Relaxed structures: WSTe

Sheets with different numbers of (0001) layers were taken from layered WSTe, stacked as in the bulk. Each sheet stands free in vacuum, and its atoms and in-plane lattice relaxed.

A sheet of WSTe (P63mc), 5 layers, relaxed in PBE+D3(BJ) (GPAW):
15
Lattice="3.3165 0 0 -1.6583 2.8722 0 0 0 42.0872" pbc="T T F"
S 1.658 0.957 6.46
W 0 1.915 7.943
Te 1.658 0.957 9.868
S 0 1.915 12.895
W 1.658 0.957 14.381
Te 0 1.915 16.305
S 1.658 0.957 19.334
W 0 1.915 20.822
Te 1.658 0.957 22.745
S 0 1.915 25.775
W 1.658 0.957 27.263
Te 0 1.915 29.186
S 1.658 0.957 32.22
W 0 1.915 33.71
Te 1.658 0.957 35.634
